Relaxed structures: RuCo2NiAl4

In RuCo2NiAl4, one Ru atom in 4 was replaced by Mn or Pd. All runs used one cell of 32 atoms, in which the atoms and the lattice relaxed.

RuCo2NiAl4 (P4/mmm), relaxed in r2SCAN:
{"group": "P4/mmm", "cell": {"a": 5.742, "c": 2.905}, "sites": [["Al", "4j", 0.2492, 0.2492, 0], ["Co", "2e", 0, 0.5, 0.5], ["Ni", "1b", 0, 0, 0.5], ["Ru", "1d", 0.5, 0.5, 0.5]]}

RuCo2NiAl4 (P4/mmm), relaxed in PBEsol:
{"group": "P4/mmm", "cell": {"a": 5.729, "c": 2.909}, "sites": [["Al", "4j", 0.2489, 0.2489, 0], ["Co", "2e", 0, 0.5, 0.5], ["Ni", "1b", 0, 0, 0.5], ["Ru", "1d", 0.5, 0.5, 0.5]]}

RuCo2NiAl4 (P4/mmm), relaxed in HSE06:
{"group": "P4/mmm", "cell": {"a": 5.731, "c": 2.896}, "sites": [["Al", "4j", 0.2511, 0.2511, 0], ["Co", "2e", 0, 0.5, 0.5], ["Ni", "1b", 0, 0, 0.5], ["Ru", "1d", 0.5, 0.5, 0.5]]}

Mn substituting for Ru in RuCo2NiAl4 (P4/mmm), 1 in 4, spin-polarized, relaxed in r2SCAN (doubtful: the cells may be in different spin or electronic states, so their differences needn't come from the stated change):
{"group": "I4/mmm", "cell": {"a": 8.122, "c": 11.677}, "sites": [["Al", "16n", 0, 0.2503, 0.1252], ["Al", "16n", 0, 0.2578, 0.373], ["Co", "8f", 0.25, 0.25, 0.25], ["Co", "8h", 0.2455, 0.2455, 0.5], ["Mn", "2b", 0, 0, 0.5], ["Ni", "4c", 0, 0.5, 0], ["Ni", "4d", 0, 0.5, 0.25], ["Ru", "2a", 0, 0, 0], ["Ru", "4e", 0, 0, 0.2567]]}

Mn substituting for Ru in RuCo2NiAl4 (P4/mmm), 1 in 4, spin-polarized, relaxed in PBEsol:
{"group": "I4/mmm", "cell": {"a": 8.142, "c": 11.466}, "sites": [["Al", "16n", 0, 0.2508, 0.1256], ["Al", "16n", 0, 0.2558, 0.3754], ["Co", "8f", 0.25, 0.25, 0.25], ["Co", "8h", 0.248, 0.248, 0.5], ["Mn", "2b", 0, 0, 0.5], ["Ni", "4c", 0, 0.5, 0], ["Ni", "4d", 0, 0.5, 0.25], ["Ru", "2a", 0, 0, 0], ["Ru", "4e", 0, 0, 0.2571]]}

Mn substituting for Ru in RuCo2NiAl4 (P4/mmm), 1 in 4, spin-polarized, relaxed in HSE06 (doubtful):
{"group": "I4/mmm", "cell": {"a": 8.238, "c": 11.664}, "sites": [["Al", "16n", 0, 0.2489, 0.1254], ["Al", "16n", 0, 0.2601, 0.3725], ["Co", "8f", 0.25, 0.25, 0.25], ["Co", "8h", 0.2485, 0.2485, 0.5], ["Mn", "2b", 0, 0, 0.5], ["Ni", "4c", 0, 0.5, 0], ["Ni", "4d", 0, 0.5, 0.25], ["Ru", "2a", 0, 0, 0], ["Ru", "4e", 0, 0, 0.2589]]}

Pd substituting for Ru in RuCo2NiAl4 (P4/mmm), 1 in 4, relaxed in r2SCAN:
{"group": "I4/mmm", "cell": {"a": 8.137, "c": 11.582}, "sites": [["Al", "16n", 0, 0.251, 0.1252], ["Al", "16n", 0, 0.2568, 0.3725], ["Co", "8f", 0.25, 0.25, 0.25], ["Co", "8h", 0.2482, 0.2482, 0.5], ["Ni", "4c", 0, 0.5, 0], ["Ni", "4d", 0, 0.5, 0.25], ["Pd", "2b", 0, 0, 0.5], ["Ru", "2a", 0, 0, 0], ["Ru", "4e", 0, 0, 0.2531]]}

Pd substituting for Ru in RuCo2NiAl4 (P4/mmm), 1 in 4, relaxed in PBEsol:
{"group": "I4/mmm", "cell": {"a": 8.122, "c": 11.592}, "sites": [["Al", "16n", 0, 0.2512, 0.1252], ["Al", "16n", 0, 0.2569, 0.3726], ["Co", "8f", 0.25, 0.25, 0.25], ["Co", "8h", 0.2481, 0.2481, 0.5], ["Ni", "4c", 0, 0.5, 0], ["Ni", "4d", 0, 0.5, 0.25], ["Pd", "2b", 0, 0, 0.5], ["Ru", "2a", 0, 0, 0], ["Ru", "4e", 0, 0, 0.2532]]}

Pd substituting for Ru in RuCo2NiAl4 (P4/mmm), 1 in 4, relaxed in HSE06:
{"group": "I4/mmm", "cell": {"a": 8.141, "c": 11.489}, "sites": [["Al", "16n", 0, 0.2499, 0.1253], ["Al", "16n", 0, 0.2564, 0.3719], ["Co", "8f", 0.25, 0.25, 0.25], ["Co", "8h", 0.248, 0.248, 0.5], ["Ni", "4c", 0, 0.5, 0], ["Ni", "4d", 0, 0.5, 0.25], ["Pd", "2b", 0, 0, 0.5], ["Ru", "2a", 0, 0, 0], ["Ru", "4e", 0, 0, 0.2532]]}
